Relaxed structures: VPt3

In VPt3, every Pt atom was replaced by Cu or Au. Each began in the structure of VPt3, and the atoms and the lattice relaxed within its symmetry.

VPt3 (Pm-3m), spin-polarized, relaxed in r2SCAN (our DFT code):
{"group": "Pm-3m", "cell": {"a": 3.898}, "sites": [["Pt", "3c", 0, 0.5, 0.5], ["V", "1a", 0, 0, 0]]}

VPt3 (Pm-3m), spin-polarized, relaxed in LDA (VASP):
{"group": "Pm-3m", "cell": {"a": 3.85}, "sites": [["Pt", "3c", 0, 0.5, 0.5], ["V", "1a", 0, 0, 0]]}

VPt3 (Pm-3m), spin-polarized, relaxed in SOGGA (VASP):
{"group": "Pm-3m", "cell": {"a": 3.855}, "sites": [["Pt", "3c", 0, 0.5, 0.5], ["V", "1a", 0, 0, 0]]}

VPt3 (Pm-3m), spin-polarized, relaxed in r2SCAN+rVV10 (VASP):
{"group": "Pm-3m", "cell": {"a": 3.892}, "sites": [["Pt", "3c", 0, 0.5, 0.5], ["V", "1a", 0, 0, 0]]}

VPt3 (Pm-3m), spin-polarized, relaxed in HSE06 (our DFT code):
{"group": "Pm-3m", "cell": {"a": 3.903}, "sites": [["Pt", "3c", 0, 0.5, 0.5], ["V", "1a", 0, 0, 0]]}

VPt3 (Pm-3m), spin-polarized, relaxed in vdW-DF-C09 (SIESTA):
{"group": "Pm-3m", "cell": {"a": 3.877}, "sites": [["Pt", "3c", 0, 0.5, 0.5], ["V", "1a", 0, 0, 0]]}

VCu3 (Pm-3m), spin-polarized, relaxed in PBEsol (our DFT code):
{"group": "Pm-3m", "cell": {"a": 3.665}, "sites": [["Cu", "3c", 0, 0.5, 0.5], ["V", "1a", 0, 0, 0]]}

VCu3 (Pm-3m), spin-polarized, relaxed in LDA (VASP):
{"group": "Pm-3m", "cell": {"a": 3.625}, "sites": [["Cu", "3c", 0, 0.5, 0.5], ["V", "1a", 0, 0, 0]]}

VCu3 (Pm-3m), spin-polarized, relaxed in SOGGA (VASP):
{"group": "Pm-3m", "cell": {"a": 3.657}, "sites": [["Cu", "3c", 0, 0.5, 0.5], ["V", "1a", 0, 0, 0]]}

VCu3 (Pm-3m), spin-polarized, relaxed in r2SCAN+rVV10 (VASP):
{"group": "Pm-3m", "cell": {"a": 3.687}, "sites": [["Cu", "3c", 0, 0.5, 0.5], ["V", "1a", 0, 0, 0]]}

VCu3 (Pm-3m), spin-polarized, relaxed in HSE06 (our DFT code):
{"group": "Pm-3m", "cell": {"a": 3.76}, "sites": [["Cu", "3c", 0, 0.5, 0.5], ["V", "1a", 0, 0, 0]]}

VAu3 (Pm-3m), spin-polarized, relaxed in LDA (VASP):
{"group": "Pm-3m", "cell": {"a": 4.017}, "sites": [["Au", "3c", 0, 0.5, 0.5], ["V", "1a", 0, 0, 0]]}

VAu3 (Pm-3m), spin-polarized, relaxed in SOGGA (VASP):
{"group": "Pm-3m", "cell": {"a": 4.03}, "sites": [["Au", "3c", 0, 0.5, 0.5], ["V", "1a", 0, 0, 0]]}

VAu3 (Pm-3m), spin-polarized, relaxed in r2SCAN+rVV10 (VASP):
{"group": "Pm-3m", "cell": {"a": 4.076}, "sites": [["Au", "3c", 0, 0.5, 0.5], ["V", "1a", 0, 0, 0]]}

VAu3 (Pm-3m), spin-polarized, relaxed in HSE06 (our DFT code):
{"group": "Pm-3m", "cell": {"a": 4.119}, "sites": [["Au", "3c", 0, 0.5, 0.5], ["V", "1a", 0, 0, 0]]}

VAu3 (Pm-3m), spin-polarized, relaxed in vdW-DF-C09 (SIESTA):
{"group": "Pm-3m", "cell": {"a": 4.065}, "sites": [["Au", "3c", 0, 0.5, 0.5], ["V", "1a", 0, 0, 0]]}

VAu3 (Pm-3m), held on the lattice of VPt3, spin-polarized, relaxed in r2SCAN (our DFT code):
{"group": "Pm-3m", "cell": {"a": 3.898}, "sites": [["Au", "3c", 0, 0.5, 0.5], ["V", "1a", 0, 0, 0]]}

VAu3 (Pm-3m), held on the lattice of VPt3, spin-polarized, relaxed in PBEsol (our DFT code):
{"group": "Pm-3m", "cell": {"a": 3.87}, "sites": [["Au", "3c", 0, 0.5, 0.5], ["V", "1a", 0, 0, 0]]}

VAu3 (Pm-3m), held on the lattice of VPt3, spin-polarized, relaxed in LDA (VASP):
{"group": "Pm-3m", "cell": {"a": 3.85}, "sites": [["Au", "3c", 0, 0.5, 0.5], ["V", "1a", 0, 0, 0]]}

VAu3 (Pm-3m), held on the lattice of VPt3, spin-polarized, relaxed in SOGGA (VASP):
{"group": "Pm-3m", "cell": {"a": 3.855}, "sites": [["Au", "3c", 0, 0.5, 0.5], ["V", "1a", 0, 0, 0]]}

VAu3 (Pm-3m), held on the lattice of VPt3, spin-polarized, relaxed in r2SCAN+rVV10 (VASP):
{"group": "Pm-3m", "cell": {"a": 3.892}, "sites": [["Au", "3c", 0, 0.5, 0.5], ["V", "1a", 0, 0, 0]]}

VAu3 (Pm-3m), held on the lattice of VPt3, spin-polarized, relaxed in HSE06 (our DFT code):
{"group": "Pm-3m", "cell": {"a": 3.903}, "sites": [["Au", "3c", 0, 0.5, 0.5], ["V", "1a", 0, 0, 0]]}
